Relaxed structures: SnGeSi

Films of SnGeSi with (11-20) faces were cut to different thicknesses. Hydrogen caps every broken bond. The in-plane lattice was held at the bulk's, and all atoms relaxed.

SnGeSi (P3m1), relaxed in r2SCAN (VASP):
{"group": "P3m1", "cell": {"a": 4.171, "c": 10.244}, "sites": [["Ge", "1b", "1/3", "2/3", 0.5089], ["Ge", "1c", "2/3", "1/3", 0.1557], ["Si", "1a", 0, 0, 0.5794], ["Si", "1c", "2/3", "1/3", 0.9224], ["Sn", "1a", 0, 0, 0.8339], ["Sn", "1b", "1/3", "2/3", 0.2497]]}

The (11-20) surface of SnGeSi (P3m1), 4.2 Å film, hydrogen-capped, relaxed in r2SCAN (VASP):
24
Lattice="10.2437 0 0 0 7.2249 0 0 0 17.9179" pbc="T T F"
H 8.111 0.464 6.627
H 8.186 4.569 6.551
H 1.174 5.092 6.573
H 1.312 1.881 6.669
H 4.534 3.056 6.767
H 4.806 6.544 6.789
Si 0.782 1.18 7.874
Ge 8.646 1.212 7.859
Sn 7.699 3.65 7.923
Sn 1.688 5.99 7.949
Si 4.276 5.946 8.048
Ge 5.073 3.679 8.069
Ge 5.073 0.067 9.849
Si 4.276 2.334 9.87
Sn 7.699 0.037 9.995
Sn 1.688 2.378 9.969
Si 0.782 4.793 10.044
Ge 8.646 4.824 10.059
H 4.806 2.932 11.129
H 1.312 5.493 11.249
H 4.534 6.668 11.151
H 1.174 1.48 11.345
H 8.111 4.076 11.291
H 8.186 0.956 11.367

The (11-20) surface of SnGeSi (P3m1), 4.2 Å film, hydrogen-capped, relaxed in PBEsol (GPAW):
24
Lattice="10.2237 0 0 0 7.2096 0 0 0 17.9179" pbc="T T F"
H 8.181 4.565 6.548
H 8.08 0.445 6.615
H 1.163 5.078 6.571
H 1.322 1.889 6.661
H 4.52 3.031 6.741
H 4.799 6.55 6.776
Si 0.786 1.178 7.879
Ge 8.624 1.21 7.864
Sn 7.685 3.644 7.923
Sn 1.684 5.977 7.949
Si 4.265 5.937 8.047
Ge 5.068 3.669 8.06
Ge 5.068 0.065 9.858
Si 4.265 2.332 9.871
Sn 7.685 0.039 9.995
Sn 1.684 2.372 9.969
Si 0.786 4.782 10.039
Ge 8.624 4.815 10.054
H 4.799 2.945 11.142
H 4.52 6.636 11.177
H 1.163 1.473 11.347
H 8.08 4.049 11.303
H 1.322 5.493 11.257
H 8.181 0.96 11.369

The (11-20) surface of SnGeSi (P3m1), 6.2 Å film, hydrogen-capped, relaxed in r2SCAN (VASP):
30
Lattice="10.2437 0 0 0 7.2249 0 0 0 19.9993" pbc="T T F"
H 8.097 4.528 6.469
H 1.258 5.134 6.505
H 8.135 0.407 6.623
H 1.312 1.932 6.688
H 4.438 3.066 6.834
H 4.894 6.547 6.87
Ge 8.645 1.2 7.84
Si 0.787 1.194 7.874
Sn 7.661 3.622 7.868
Sn 1.724 6.015 7.91
Ge 5.038 3.66 8.125
Si 4.31 5.97 8.117
Ge 5.071 0.04 10
Sn 7.729 0.022 10
Sn 1.657 2.387 10
Si 4.269 2.365 10
Si 0.783 4.822 10
Ge 8.638 4.79 10
Ge 5.038 3.66 11.875
Si 4.31 5.97 11.882
Si 0.787 1.194 12.125
Sn 7.661 3.622 12.131
Sn 1.724 6.015 12.089
Ge 8.645 1.2 12.159
H 4.894 6.547 13.129
H 4.438 3.066 13.165
H 1.312 1.932 13.311
H 8.135 0.407 13.377
H 8.097 4.528 13.53
H 1.258 5.134 13.494

The (11-20) surface of SnGeSi (P3m1), 6.2 Å film, hydrogen-capped, relaxed in PBEsol (GPAW):
30
Lattice="10.2237 0 0 0 7.2096 0 0 0 19.9993" pbc="T T F"
H 8.087 4.528 6.472
H 1.248 5.121 6.507
H 8.106 0.387 6.61
H 1.325 1.942 6.682
H 4.421 3.043 6.811
H 4.885 6.545 6.854
Ge 8.625 1.198 7.844
Si 0.792 1.194 7.88
Sn 7.644 3.614 7.872
Sn 1.721 6.004 7.915
Ge 5.03 3.65 8.122
Si 4.299 5.959 8.116
Ge 5.071 0.041 10
Sn 7.719 0.023 10
Sn 1.654 2.385 10
Si 4.258 2.358 10
Si 0.787 4.816 10
Ge 8.615 4.776 10
Ge 5.03 3.65 11.878
Si 4.299 5.959 11.883
Si 0.792 1.194 12.119
Sn 7.644 3.614 12.127
Sn 1.721 6.004 12.084
Ge 8.625 1.198 12.155
H 4.885 6.545 13.145
H 4.421 3.043 13.188
H 1.325 1.942 13.317
H 8.106 0.387 13.389
H 8.087 4.528 13.527
H 1.248 5.121 13.492

The (11-20) surface of SnGeSi (P3m1), 8.3 Å film, hydrogen-capped, relaxed in r2SCAN (VASP):
36
Lattice="10.2437 0 0 0 7.2249 0 0 0 22.0806" pbc="T T F"
H 8.045 4.514 6.419
H 1.294 5.145 6.479
H 8.16 0.401 6.589
H 1.305 1.937 6.666
H 4.387 3.058 6.907
H 4.942 6.554 6.937
Ge 8.645 1.196 7.816
Sn 7.647 3.612 7.833
Si 0.794 1.201 7.859
Sn 1.738 6.025 7.892
Ge 5.036 3.658 8.173
Si 4.315 5.973 8.162
Ge 8.64 4.795 9.949
Sn 7.714 0.015 9.974
Sn 1.67 2.396 9.987
Si 0.785 4.824 9.969
Ge 5.053 0.026 10.068
Si 4.287 2.384 10.071
Ge 5.053 3.639 12.013
Si 4.287 5.996 12.009
Si 0.785 1.212 12.111
Ge 8.64 1.182 12.132
Sn 7.714 3.627 12.106
Sn 1.67 6.008 12.093
Ge 5.036 0.046 13.907
Si 4.315 2.36 13.919
Sn 1.738 2.413 14.189
Si 0.794 4.813 14.222
Sn 7.647 7.224 14.248
Ge 8.645 4.809 14.265
H 4.942 2.941 15.144
H 4.387 6.67 15.173
H 1.305 5.55 15.415
H 8.16 4.013 15.492
H 1.294 1.532 15.602
H 8.045 0.902 15.661

The (11-20) surface of SnGeSi (P3m1), 8.3 Å film, hydrogen-capped, relaxed in PBEsol (GPAW):
36
Lattice="10.2237 0 0 0 7.2096 0 0 0 22.0806" pbc="T T F"
H 8.036 4.516 6.426
H 1.281 5.132 6.483
H 8.134 0.38 6.578
H 1.318 1.949 6.665
H 4.368 3.034 6.884
H 4.934 6.552 6.922
Ge 8.625 1.193 7.823
Sn 7.631 3.603 7.839
Si 0.798 1.202 7.87
Sn 1.734 6.015 7.898
Ge 5.027 3.646 8.169
Si 4.303 5.961 8.161
Sn 7.7 0.014 9.976
Sn 1.67 2.394 9.992
Si 0.789 4.818 9.971
Ge 8.618 4.781 9.951
Ge 5.049 0.026 10.07
Si 4.277 2.376 10.073
Ge 5.049 3.63 12.011
Si 4.277 5.98 12.008
Si 0.789 1.213 12.11
Ge 8.618 1.176 12.13
Sn 7.7 3.619 12.105
Sn 1.67 5.999 12.088
Ge 5.027 0.041 13.912
Si 4.303 2.356 13.919
Sn 1.734 2.41 14.183
Si 0.798 4.806 14.21
Sn 7.631 7.208 14.242
Ge 8.625 4.798 14.257
H 4.934 2.947 15.159
H 4.368 6.639 15.197
H 1.318 5.554 15.415
H 8.134 3.985 15.503
H 1.281 1.527 15.598
H 8.036 0.912 15.655
